Orthorhombic Zr5Ti3Pd2Au2 from first principles

Zr5Ti3Pd2Au2 was modelled from Zr4PdAu (P4/mmm) by replacing 37.5% of the Zr by Ti in an ordered pattern.

How was it computed?
Structure relaxed by r2SCAN in a DFT program. Relaxed separately: the hybrid HSE06 and PBEsol.

Computing times, on virtual CPUs of a shared AMD EPYC server
Method | k-points | One run
r2SCAN | 7×7×7 | 3.8 min on 1 CPU
PBEsol | 7×7×7 | 2.6 min on 1 CPU
r2SCAN+SOC | 7×7×7 | 2.6 min on 4 CPUs
HSE06 | 7×7×7 | 88 s on 16 CPUs
One run is the wall time to compute the 12-atom cell from scratch, at fixed geometry with those k-points, plus any analysis of its bands, orbitals and charges, which differs between methods.

HSE06 tends to make a metal's bands too wide and its moments too large, so a GGA is often nearer to measurement. The density of states is a broadened average over interpolated bands, and can be 20% or more from the value at the Fermi level itself.

Where are the atoms?
The crystal is orthorhombic (Imm2). Its primitive cell in POSCAR format:
Zr5Ti3Pd2Au2
1.0
0 -3.217 3.217
0 -3.2056 -3.2056
11.1285 3.2113 -0.0057
Ti Zr Pd Au
3 5 2 2
Direct
0.1675 0.1675 0.3351
0.8369 0.8369 0.6739
0.4199 0.9199 0.8397
0.6719 0.6719 0.3438
0.3327 0.3327 0.6655
0.0783 0.5783 0.1566
0.5771 0.0771 0.1541
0.9223 0.4223 0.8446
0.9948 0.9948 0.9895
0.494 0.494 0.988
0.2513 0.7513 0.5026
0.7532 0.2532 0.5064

What does the calculation predict?
Property | r2SCAN | HSE06 | PBEsol
Formation energy (eV/atom) | −0.425 | −0.441 | −0.415
Volume per atom (Å³) | 19.13 | 19.07 | 18.59
Bulk modulus (GPa) | 132 | n/a | 137
Density of states within 0.4 eV of E_F (states/eV per atom) | 0.68 | 0.51 | 0.76

It has no band gap in r2SCAN, and the states at the Fermi level are mainly Zr d and Ti d. It has none in HSE06 either. The force field EAM has no result, as it relaxes the crystal to another structure.

What is known of its stability?
At 0 K, PBEsol finds no imaginary vibration at the zone centre, though the machine-learned potential PET-OMat-S finds it unstable, with imaginary vibration in a supercell of 48 atoms (down to 27i cm⁻¹). Its r2SCAN energy of mixing from Zr4PdAu and Ti4PdAu in the P4/mmm structure is +36 meV/atom.